Relaxed structures: CuBiNH

In CuBiNH, every H atom was replaced by F or Cl. Each began in the structure of CuBiNH, and the atoms and the lattice relaxed within its symmetry.

CuBiNF (R3m), held on the lattice of CuBiNH, relaxed in rev-vdW-DF2 (VASP):
{"group": "R3m", "cell": {"a": 3.239, "c": 18.26}, "sites": [["Bi", "3a", 0, 0, 0.2318], ["Cu", "3a", 0, 0, 0.7523], ["F", "3a", 0, 0, 0.0264], ["N", "3a", 0, 0, 0.4895]]}
